TaRhW2 (P4/mmm)

This crystal was derived from TaRhCo2 (P4/mmm; itself made from TaCo3 by substitution) by replacing Co by W.

Method
The DFT code relaxed the cell in PBEsol, with the DFT code's soft PAW datasets, plane waves to 420 eV, Gaussian smearing of 0.1 eV. A copy was also relaxed with the machine-learned potential PET-OMat-S.

Computing times, on virtual CPUs of a shared Intel Xeon (Granite Rapids) server
Method | k-points | One run
PBEsol | 10×10×10 | 42 s on 1 CPU
r2SCAN | 10×10×10 | 86 s on 1 CPU
PET-OMat-S | n/a | under 1 s on 1 CPU
One run is the wall time to compute the 4-atom cell from scratch, at fixed geometry with those k-points, plus any analysis of its bands, orbitals and charges, which differs between methods.

A machine-learned potential finds that this structure, once disturbed, distorts and gains at least 24 meV per atom. The plasma energy is the unscreened one, from the bands' slopes on the Fermi surface, which was sampled on a fine grid of its own, and not on the k-mesh. It is not the plasmon's energy, which is shifted by transitions between bands. Among metals that have been measured, Drude fits to optical data mostly come within 10% of such values for simple and noble metals. They are up to about 40% lower for transition metals and their compounds, and lower still for strongly correlated ones. The mean over directions is a root mean square. Spin-orbit coupling can matter with Ta and W: in tests on metals with 5d elements, it lowered the plasma energy by 5% typically and 17% at most. The product ρλ of resistivity and mean free path follows from the Fermi surface alone, which was sampled on a fine grid of its own, and not on the k-mesh. It assumes one mean free path λ for all electrons, and gives neither ρ nor λ by itself. The smaller it is, the less resistivity a thin film's or wire's surfaces add. As a guide to real films it is rough: among metals that have been measured, fits to resistivity against thickness match it for some, and are larger for most, at times tenfold. The mean over directions is a harmonic one. Spin-orbit coupling can matter with Ta and W: in tests on W and Pt, it raised ρλ by 10 to 25%.

Structure
data_TaRhW2
_symmetry_space_group_name_H-M 'P4/mmm'
_symmetry_Int_Tables_number 123
_cell_length_a 3.789
_cell_length_b 3.789
_cell_length_c 4.381
_cell_angle_alpha 90
_cell_angle_beta 90
_cell_angle_gamma 90
loop_
_atom_site_label
_atom_site_fract_x
_atom_site_fract_y
_atom_site_fract_z
W1 0 0.5 0.5
Rh1 0.5 0.5 0
Ta1 0 0 0

Properties
Method | Formation energy (eV/atom) | Volume per atom (Å³) | Drude plasma energy (mean over directions), in eV | Resistivity times mean free path, ρλ (mean over directions), in 10⁻¹⁶ Ω m²
PBEsol | 0.030 | 15.72 | 6.36 | 6.48
PET-OMat-S | 0.030 | 16.26 | n/a | n/a

It has no band gap in PBEsol, and the states at the Fermi level are mainly W d and Rh d.

Stability
At 0 K, PBEsol finds it unstable against strain. In PBEsol it is unstable against its elements.